Relaxed structures: Sr3Cu2Sn4

Films of Sr3Cu2Sn4 were cut with (001) or (110) faces. Each has the bulk's composition, and bare surfaces. Indices refer to the conventional cell of the ordered crystal (C2/m). On the hexagonal axes of the simpler crystal in which Cu and Sn aren't told apart, (001) is of the type {10-11} and (110) is of the type {21-31}. The in-plane lattice was held at the bulk's, and all atoms relaxed.

Sr3Cu2Sn4 (C2/m), relaxed in PBEsol (GPAW):
{"group": "C2/m", "cell": {"a": 12.219, "b": 4.537, "c": 9.161, "beta": 98.76}, "sites": [["Cu", "4i", 0.1056, 0.5, 0.2843], ["Sn", "4i", 0.0601, 0, 0.378], ["Sn", "4i", 0.2205, 0.5, 0.0784], ["Sr", "2a", 0, 0, 0], ["Sr", "4i", 0.1608, 0.5, 0.6586]]}

The (001) surface of Sr3Cu2Sn4 (C2/m), 9.1 Å film, relaxed in r2SCAN (VASP):
9
Lattice="4.5669 0 0 -2.2835 6.21 0 0 0 19.8458" pbc="T T F"
Sr 0 4.132 6.63
Sn 0 0.392 6.817
Cu 2.283 1.549 7.557
Sn 2.283 4.158 9.041
Sr 0 1.417 9.923
Sn 0 4.886 10.805
Cu 2.283 1.285 12.289
Sn 0 2.442 13.029
Sr 2.283 4.912 13.216

The (001) surface of Sr3Cu2Sn4 (C2/m), 9.1 Å film, relaxed in PBEsol (GPAW):
9
Lattice="4.5371 0 0 -2.2685 6.1093 0 0 0 19.8458" pbc="T T F"
Sr 0 4.022 6.665
Sn 0 0.364 6.859
Cu 2.269 1.538 7.611
Sn 2.269 4.063 9.049
Sr 0 1.394 9.923
Sn 0 4.834 10.796
Cu 2.269 1.25 12.235
Sn 0 2.424 12.987
Sr 2.269 4.875 13.181

The (110) surface of Sr3Cu2Sn4 (C2/m), 8.5 Å film, relaxed in r2SCAN (VASP):
18
Lattice="9.254 0.0551 0 -0.8999 6.5551 0 0 0 20.5973" pbc="T T F"
Sn 0.004 1.808 6.68
Cu 2.141 0.519 6.995
Sr 5.847 1.08 6.967
Sn 5.027 4.264 7.907
Sr 8.391 5.015 8.103
Sn 2.612 5.528 8.447
Sn 8.191 1.721 9.316
Sr 2.456 2.257 9.513
Cu 5.956 2.863 9.862
Cu 1.469 5.433 10.735
Sr 4.97 6.039 11.084
Sn 0.134 0.02 11.282
Sn 4.813 2.768 12.15
Sr 8.288 3.336 12.494
Sn 2.398 4.032 12.69
Sr 2.478 0.661 13.63
Cu 6.185 1.222 13.603
Sn 7.421 6.488 13.918

The (110) surface of Sr3Cu2Sn4 (C2/m), 8.5 Å film, relaxed in PBEsol (GPAW):
18
Lattice="9.1608 -0.001 0 -0.93 6.4502 0 0 0 20.5973" pbc="T T F"
Sn 0.065 1.928 6.736
Cu 2.148 0.558 7.021
Sr 5.783 1.037 7.001
Sn 4.978 4.163 7.917
Sr 8.274 4.946 8.149
Sn 2.519 5.356 8.393
Sn 8.1 1.662 9.32
Sr 2.446 2.182 9.573
Cu 5.874 2.785 9.889
Cu 1.428 5.327 10.709
Sr 4.855 5.93 11.024
Sn 0.132 -0.001 11.277
Sn 4.782 2.756 12.204
Sr 8.188 3.165 12.449
Sn 2.323 3.949 12.68
Sr 2.448 0.624 13.596
Cu 6.083 1.104 13.576
Sn 7.236 6.184 13.861
